Relaxed structures from a DFT study of F on P's site in GaP (F-43m)

They can include metastable forms and reference structures, such as a clean host or a free molecule. Learned potentials proposed many of the starting structures, and made any amorphous part.

A periodic cell (FGa27P26), relaxed in r2SCAN:
54
Lattice="-8.178 0 8.178 0 8.178 8.178 -8.178 8.178 0" pbc="T T T"
Ga -2.716 5.434 2.729
Ga -5.311 8.042 2.831
P -9.526 9.56 4.028
P -4.098 4.083 4.085
P -6.831 6.805 4.091
Ga -2.731 2.729 5.446
Ga -0.008 5.447 5.446
Ga -8.202 8.201 5.425
Ga -5.457 5.446 5.454
Ga -2.725 8.166 5.455
P -6.848 4.094 6.803
P -9.567 6.832 6.782
P -4.1 6.814 6.814
P -12.316 9.547 6.835
P -6.828 9.541 6.797
P -9.548 12.262 6.812
Ga -8.208 0.082 8.176
Ga -5.548 2.7 8.208
Ga -8.215 5.468 8.15
Ga -2.733 5.452 8.167
Ga -10.918 8.189 8.163
Ga -5.471 8.184 8.171
Ga -8.185 10.903 8.171
Ga -5.477 13.638 8.16
P -9.56 4.094 9.511
P -12.243 6.777 9.519
P -6.834 6.808 9.524
P -9.554 9.541 9.533
P -4.103 9.547 9.523
P -12.306 12.242 9.526
P -6.825 12.268 9.532
P -9.54 15.024 9.532
F -14.503 9.18 9.838
Ga -8.131 2.65 10.725
Ga -5.476 5.441 10.889
Ga -8.185 8.18 10.892
Ga -2.742 8.19 10.896
Ga -10.921 10.908 10.888
Ga -5.462 10.905 10.896
Ga -8.192 13.639 10.883
P -15.037 12.231 12.2
P -9.564 12.281 12.244
P -12.299 15.001 12.243
P -9.542 6.811 12.262
P -12.253 9.545 12.285
P -6.832 9.546 12.258
Ga -5.468 8.187 13.622
Ga -13.67 10.915 13.593
Ga -8.202 10.923 13.606
Ga -10.936 13.645 13.605
P -9.572 9.572 14.968
P -12.306 12.275 14.96
P -15.015 15.033 15.01
Ga -10.937 10.932 16.332

A periodic cell (FGa27P26, charge +1, atomic moments summing to 0.5 μB), relaxed in r2SCAN:
54
Lattice="-8.178 0 8.178 0 8.178 8.178 -8.178 8.178 0" pbc="T T T"
Ga -2.738 0.04 2.705
Ga -2.76 5.488 2.729
Ga -0.094 2.835 2.796
Ga -5.381 8.119 2.758
P -4.116 4.107 4.074
P -6.842 6.841 4.067
P -9.565 9.57 4.088
Ga -8.194 8.212 5.441
Ga -2.762 2.765 5.456
Ga -5.455 5.462 5.455
Ga -0.037 5.487 5.454
P -6.851 4.08 6.818
P -9.55 6.83 6.786
P -4.103 6.837 6.81
P -12.289 9.528 6.794
P -6.825 9.557 6.799
P -9.553 12.281 6.811
Ga -5.477 2.689 8.138
Ga -10.894 8.202 8.149
Ga -10.918 2.752 8.171
Ga -8.2 5.479 8.163
Ga -2.739 5.47 8.162
Ga -5.47 8.2 8.167
Ga -8.186 10.918 8.163
Ga -5.465 13.618 8.155
F -14.787 9.287 9.049
P -9.568 4.123 9.53
P -12.282 6.833 9.487
P -6.832 6.829 9.52
P -9.551 9.557 9.522
P -4.099 9.561 9.518
P -12.316 12.256 9.534
P -6.825 12.277 9.526
P -9.519 15.043 9.539
Ga -5.479 5.476 10.887
Ga -8.189 8.198 10.879
Ga -10.91 10.927 10.874
Ga -5.463 10.917 10.883
Ga -8.186 13.64 10.88
P -9.554 6.841 12.248
P -12.281 9.58 12.249
P -6.832 9.559 12.24
P -9.56 12.293 12.238
P -12.268 15.007 12.227
P -15.01 12.301 12.272
Ga -10.904 8.184 13.63
Ga -5.457 8.194 13.572
Ga -13.655 10.927 13.622
Ga -8.193 10.933 13.586
Ga -10.92 13.655 13.603
P -9.528 9.588 14.991
P -12.269 12.278 14.968
P -14.964 15.001 14.961
Ga -8.157 8.169 16.28

A periodic cell (FGa27P26, charge +2), relaxed in HSE06:
54
Lattice="-8.178 0 8.178 0 8.178 8.178 -8.178 8.178 0" pbc="T T T"
Ga -5.448 2.732 2.726
Ga -5.459 8.066 2.707
Ga -0.267 3.022 2.993
P -4.093 4.107 4.085
P -6.864 6.812 4.077
P -9.555 9.517 4.108
Ga -5.437 5.494 5.43
Ga -2.727 2.766 5.453
Ga -8.162 8.189 5.484
Ga -5.446 10.878 5.463
P -6.859 4.126 6.786
P -9.55 6.82 6.806
P -4.082 6.833 6.812
P -12.248 9.514 6.799
P -6.813 9.55 6.825
P -9.535 12.282 6.82
Ga -5.192 3.008 7.917
Ga -8.166 5.513 8.187
Ga -2.701 5.494 8.165
Ga -10.869 8.19 8.193
Ga -5.444 8.194 8.172
Ga -8.177 10.912 8.178
Ga -2.735 10.878 8.171
Ga -5.445 13.575 8.169
Ga -8.146 16.253 8.199
P -9.569 4.126 9.493
P -12.27 6.805 9.486
P -6.812 6.853 9.54
F -14.974 8.905 9.512
P -4.094 9.549 9.54
P -9.527 9.551 9.542
P -6.813 12.252 9.544
P -12.237 12.302 9.585
P -9.528 14.993 9.59
Ga -10.923 5.491 10.917
Ga -5.461 5.51 10.893
Ga -8.181 8.193 10.909
Ga -2.756 8.189 10.892
Ga -10.893 10.879 10.906
Ga -8.185 13.581 10.909
P -12.321 9.533 12.211
P -9.541 6.831 12.27
P -6.813 9.551 12.256
P -9.548 12.243 12.276
P -14.946 12.302 12.297
P -12.256 14.997 12.277
Ga -10.899 8.189 13.63
Ga -5.465 8.189 13.596
Ga -8.18 10.878 13.62
Ga -10.9 13.622 13.626
Ga -8.189 5.491 13.653
P -12.252 12.248 14.979
P -14.939 14.984 14.999
P -9.481 9.531 15.051

A periodic cell (FGa27P26, charge +1, net moment 1 μB), relaxed in HSE06:
54
Lattice="-8.178 0 8.178 0 8.178 8.178 -8.178 8.178 0" pbc="T T T"
Ga -2.731 0.028 2.725
Ga -5.445 2.735 2.729
Ga -5.455 8.073 2.717
P -4.087 4.106 4.088
P -6.849 6.81 4.089
P -9.518 9.562 4.07
Ga -5.452 0.029 5.444
Ga -10.901 5.46 5.449
Ga -5.436 5.478 5.447
Ga -8.174 2.723 5.456
Ga -2.723 2.754 5.452
Ga -8.175 8.205 5.458
P -6.841 4.127 6.801
P -9.55 6.842 6.804
P -4.084 6.838 6.814
P -12.283 9.56 6.834
P -6.811 9.555 6.816
P -9.536 12.284 6.816
Ga -5.387 2.867 8.112
Ga -10.897 2.724 8.177
Ga -8.179 5.503 8.173
Ga -2.717 5.479 8.166
Ga -10.894 8.207 8.179
Ga -5.449 8.199 8.177
Ga -8.179 10.914 8.173
Ga -5.444 13.595 8.17
Ga -8.16 16.259 8.19
P -9.552 4.126 9.511
P -12.262 6.808 9.501
P -6.812 6.843 9.54
F -14.981 8.834 9.536
P -9.536 9.557 9.543
P -4.086 9.556 9.538
P -6.813 12.258 9.543
P -12.254 12.303 9.567
P -9.537 14.991 9.578
Ga -10.906 5.478 10.915
Ga -5.448 5.502 10.906
Ga -8.176 8.198 10.904
Ga -10.908 10.902 10.899
Ga -8.184 13.597 10.911
Ga -8.242 2.87 10.968
P -12.314 9.54 12.218
P -9.539 6.837 12.268
P -6.815 9.557 12.264
P -14.964 12.303 12.28
P -9.549 12.251 12.277
P -12.255 15.021 12.278
Ga -8.187 5.479 13.635
Ga -10.902 8.195 13.629
Ga -13.631 10.902 13.625
P -9.49 9.536 15.041
P -12.252 12.255 14.98
P -14.953 14.988 14.993

A periodic cell (FGa27P26), relaxed in HSE06:
54
Lattice="-8.178 0 8.178 0 8.178 8.178 -8.178 8.178 0" pbc="T T T"
Ga -2.672 0.079 2.742
Ga -5.441 2.736 2.734
Ga -5.426 7.978 2.746
P -9.399 9.667 3.95
P -4.078 4.096 4.098
P -6.846 6.771 4.126
Ga -8.192 8.254 5.4
Ga -5.435 0.077 5.503
Ga -8.162 2.752 5.485
Ga -5.435 5.445 5.483
Ga -10.902 5.493 5.451
Ga -10.902 10.894 5.455
P -6.837 4.142 6.847
P -4.087 6.847 6.815
P -9.573 6.921 6.779
P -6.81 9.569 6.797
P -9.545 12.276 6.808
P -12.405 9.666 6.955
Ga -8.215 5.557 8.137
Ga -10.868 2.751 8.19
Ga -2.752 5.448 8.164
Ga -5.452 8.219 8.178
Ga -10.953 8.254 8.16
Ga -8.183 10.915 8.17
Ga -5.433 13.588 8.162
Ga -8.197 16.16 8.155
Ga -5.764 2.802 8.49
P -9.505 4.141 9.515
P -12.225 6.769 9.506
P -6.813 6.861 9.54
F -14.972 8.493 9.531
P -9.556 9.569 9.542
P -4.07 9.569 9.538
P -6.812 12.259 9.541
P -12.3 12.323 9.564
P -9.572 14.952 9.579
Ga -7.867 2.804 10.594
Ga -10.871 5.444 10.918
Ga -5.409 5.562 10.943
Ga -8.176 8.219 10.901
Ga -10.937 10.931 10.886
Ga -8.189 13.589 10.92
P -12.326 9.533 12.205
P -14.965 12.324 12.232
P -9.539 6.846 12.266
P -6.815 9.569 12.283
P -9.565 12.251 12.292
P -12.228 15.103 12.304
Ga -8.19 5.447 13.599
Ga -10.904 8.207 13.626
Ga -13.644 10.931 13.594
P -9.481 9.53 15.049
P -12.238 12.251 14.966
P -14.955 14.949 14.957

A periodic cell (FGa27P26, charge +2), relaxed in DD-RSH-CAM:
54
Lattice="-8.178 0 8.178 0 8.178 8.178 -8.178 8.178 0" pbc="T T T"
Ga -5.447 2.733 2.727
Ga -5.471 8.082 2.696
Ga -0.256 3.012 2.982
P -4.091 4.107 4.087
P -6.862 6.817 4.072
P -9.551 9.513 4.104
Ga -5.441 5.493 5.431
Ga -2.728 2.759 5.454
Ga -8.16 8.188 5.485
Ga -5.445 10.875 5.463
P -6.863 4.124 6.788
P -9.551 6.821 6.805
P -4.081 6.832 6.811
P -12.253 9.51 6.804
P -6.813 9.551 6.827
P -9.537 12.283 6.819
Ga -5.204 2.999 7.928
Ga -8.166 5.514 8.187
Ga -2.701 5.493 8.169
Ga -10.869 8.189 8.195
Ga -5.442 8.193 8.171
Ga -8.177 10.913 8.177
Ga -2.734 10.875 8.17
Ga -5.444 13.575 8.168
Ga -8.134 16.269 8.211
P -9.567 4.123 9.488
P -12.276 6.809 9.488
P -6.812 6.856 9.54
F -14.974 8.916 9.513
P -4.096 9.55 9.54
P -9.526 9.551 9.542
P -6.813 12.253 9.544
P -12.24 12.299 9.589
P -9.522 14.998 9.589
Ga -10.923 5.49 10.913
Ga -5.461 5.512 10.893
Ga -8.182 8.192 10.911
Ga -2.756 8.188 10.89
Ga -10.892 10.876 10.907
Ga -8.185 13.58 10.91
P -12.324 9.531 12.207
P -9.542 6.83 12.271
P -6.813 9.552 12.255
P -9.549 12.242 12.277
P -14.941 12.299 12.295
P -12.256 14.998 12.277
Ga -10.899 8.193 13.63
Ga -5.467 8.188 13.596
Ga -8.181 10.875 13.62
Ga -10.9 13.621 13.626
Ga -8.185 5.49 13.652
P -12.251 12.246 14.979
P -14.941 14.989 15.004
P -9.477 9.528 15.055

A periodic cell (FGa27P26, charge +1, net moment 1 μB), relaxed in DD-RSH-CAM:
54
Lattice="-8.178 0 8.178 0 8.178 8.178 -8.178 8.178 0" pbc="T T T"
Ga -2.729 0.029 2.725
Ga -5.445 2.736 2.729
Ga -5.464 8.086 2.708
P -4.086 4.106 4.089
P -6.847 6.814 4.086
P -9.512 9.564 4.064
Ga -5.453 0.029 5.445
Ga -10.901 5.459 5.449
Ga -5.439 5.478 5.447
Ga -5.453 10.9 5.447
Ga -8.174 2.721 5.457
Ga -2.723 2.748 5.452
Ga -8.174 8.206 5.457
P -6.841 4.124 6.804
P -9.551 6.844 6.803
P -4.083 6.838 6.813
P -12.29 9.563 6.84
P -6.811 9.555 6.816
P -9.538 12.284 6.815
Ga -5.405 2.854 8.129
Ga -10.897 2.722 8.177
Ga -8.179 5.503 8.173
Ga -2.717 5.479 8.168
Ga -10.895 8.207 8.179
Ga -5.448 8.198 8.176
Ga -8.179 10.915 8.173
Ga -5.444 13.595 8.17
Ga -8.151 16.272 8.199
P -9.549 4.123 9.511
P -12.266 6.812 9.503
P -6.812 6.844 9.54
F -14.981 8.835 9.536
P -9.535 9.557 9.542
P -4.086 9.556 9.539
P -6.813 12.26 9.543
P -12.257 12.3 9.567
P -9.533 14.996 9.576
Ga -8.224 2.857 10.95
Ga -10.906 5.477 10.913
Ga -5.447 5.502 10.906
Ga -8.177 8.197 10.904
Ga -10.908 10.9 10.899
Ga -8.184 13.598 10.911
P -12.317 9.538 12.215
P -9.54 6.838 12.269
P -6.814 9.557 12.264
P -14.964 12.3 12.276
P -9.549 12.251 12.277
P -12.254 15.022 12.278
Ga -8.184 5.478 13.635
Ga -10.902 8.199 13.629
P -9.488 9.534 15.043
P -12.252 12.254 14.98
P -14.955 14.992 14.996

A periodic cell (FGa27P26), relaxed in DD-RSH-CAM:
54
Lattice="-8.178 0 8.178 0 8.178 8.178 -8.178 8.178 0" pbc="T T T"
Ga -2.67 0.081 2.741
Ga -5.441 2.736 2.734
Ga -5.439 7.987 2.732
P -9.395 9.672 3.946
P -4.078 4.095 4.098
P -6.845 6.773 4.125
Ga -8.191 8.256 5.398
Ga -5.436 0.079 5.505
Ga -8.161 2.751 5.487
Ga -5.434 5.445 5.484
Ga -10.902 5.493 5.451
Ga -10.901 10.89 5.455
P -9.575 6.926 6.777
P -4.085 6.851 6.814
P -6.81 9.57 6.797
P -9.545 12.276 6.808
P -6.833 4.139 6.852
P -12.409 9.672 6.96
Ga -8.217 5.558 8.136
Ga -10.865 2.749 8.191
Ga -2.753 5.449 8.163
Ga -5.452 8.218 8.178
Ga -10.955 8.256 8.161
Ga -8.183 10.915 8.17
Ga -5.432 13.586 8.161
Ga -8.182 16.17 8.169
Ga -5.77 2.786 8.496
P -9.501 4.138 9.519
P -12.226 6.771 9.506
P -6.813 6.859 9.54
F -14.972 8.49 9.532
P -9.556 9.57 9.543
P -4.07 9.569 9.537
P -6.812 12.26 9.541
P -12.304 12.32 9.56
P -9.57 14.954 9.579
Ga -7.86 2.788 10.588
Ga -10.87 5.443 10.919
Ga -5.407 5.563 10.944
Ga -8.176 8.218 10.901
Ga -10.94 10.93 10.885
Ga -8.19 13.587 10.921
P -12.332 9.53 12.198
P -14.969 12.321 12.227
P -9.54 6.85 12.267
P -6.816 9.569 12.282
P -9.567 12.249 12.293
P -12.226 15.107 12.306
Ga -8.191 5.447 13.597
Ga -10.904 8.214 13.626
Ga -13.645 10.93 13.591
P -12.236 12.248 14.964
P -14.955 14.95 14.958
P -9.475 9.527 15.055
